Relaxed structures: HfTaS3Se

Sheets with different numbers of (100) layers were taken from layered HfTaS3Se, stacked as in the bulk. Indices refer to the conventional cell of the ordered crystal (Pm). Each sheet stands free in vacuum, and its atoms and in-plane lattice relaxed.

HfTaS3Se (Pm), relaxed in rVV10:
{"group": "Pm", "cell": {"a": 6.006, "b": 3.553, "c": 6.175, "beta": 90.05}, "sites": [["Hf", "1b", 0.993, 0.5, 0.5036], ["S", "1a", 0.2447, 0, 0.6735], ["S", "1a", 0.748, 0, 0.3236], ["S", "1b", 0.7464, 0.5, 0.8402], ["Se", "1b", 0.273, 0.5, 0.1617], ["Ta", "1a", 0.9949, 0, 0.9972]]}

A sheet of HfTaS3Se (Pm), 1 layer, relaxed in r2SCAN+D3(BJ):
6
Lattice="6.118 0 0 0 3.5152 0 0 0 16.1629" pbc="T T F"
Se 5.128 1.758 6.521
S 1.999 0 6.698
Ta 0.015 0 8.163
Hf 3.041 1.758 8.186
S 4.143 0 9.634
S 0.969 1.758 9.635

A sheet of HfTaS3Se (Pm), 1 layer, relaxed in rVV10:
6
Lattice="6.1822 0 0 0 3.5541 0 0 0 16.1629" pbc="T T F"
Se 5.183 1.777 6.49
S 2.023 0 6.682
Ta 0.016 0 8.168
Hf 3.073 1.777 8.188
S 4.183 0 9.654
S 0.978 1.777 9.656

A sheet of HfTaS3Se (Pm), 2 layers, relaxed in r2SCAN+D3(BJ):
12
Lattice="6.1117 0 0 0 3.5107 0 0 0 22.1706" pbc="T T F"
Se 5.126 1.755 6.515
S 1.995 0 6.687
Ta 0.016 0 8.162
Hf 3.038 1.755 8.173
S 4.136 0 9.625
S 0.973 1.755 9.631
Se 5.117 1.755 12.543
S 1.991 0 12.706
Ta 0.012 0 14.177
Hf 3.031 1.755 14.199
S 4.132 0 15.65
S 0.963 1.755 15.652

A sheet of HfTaS3Se (Pm), 2 layers, relaxed in rVV10:
12
Lattice="6.1801 0 0 0 3.5521 0 0 0 22.1706" pbc="T T F"
Se 5.188 1.776 6.484
S 2.023 0 6.67
Ta 0.02 0 8.166
Hf 3.075 1.776 8.172
S 4.182 0 9.645
S 0.989 1.776 9.654
Se 5.17 1.776 12.513
S 2.012 0 12.689
Ta 0.009 0 14.18
Hf 3.061 1.776 14.203
S 4.172 0 15.67
S 0.969 1.776 15.674

A sheet of HfTaS3Se (Pm), 3 layers, relaxed in r2SCAN+D3(BJ):
18
Lattice="6.1093 0 0 0 3.5092 0 0 0 28.1784" pbc="T T F"
Se 5.131 1.755 6.518
S 2.001 0 6.69
Ta 0.023 0 8.165
Hf 3.043 1.755 8.175
S 4.141 0 9.629
S 0.98 1.755 9.634
Se 5.118 1.755 12.539
S 1.988 0 12.697
Ta 0.013 0 14.175
Hf 3.03 1.755 14.186
S 4.127 0 15.639
S 0.968 1.755 15.646
Se 5.103 1.755 18.548
S 1.978 0 18.711
Ta 0 0 20.181
Hf 3.018 1.755 20.204
S 4.118 0 21.655
S 0.951 1.755 21.657

A sheet of HfTaS3Se (Pm), 3 layers, relaxed in rVV10:
18
Lattice="6.1794 0 0 0 3.5515 0 0 0 28.1784" pbc="T T F"
Se 5.19 1.776 6.483
S 2.026 0 6.669
Ta 0.022 0 8.166
Hf 3.077 1.776 8.172
S 4.184 0 9.645
S 0.991 1.776 9.654
Se 5.177 1.776 12.508
S 2.013 0 12.678
Ta 0.014 0 14.179
Hf 3.064 1.776 14.188
S 4.172 0 15.66
S 0.98 1.776 15.671
Se 5.162 1.776 18.521
S 2.004 0 18.697
Ta 0.002 0 20.188
Hf 3.053 1.776 20.212
S 4.164 0 21.678
S 0.961 1.776 21.682
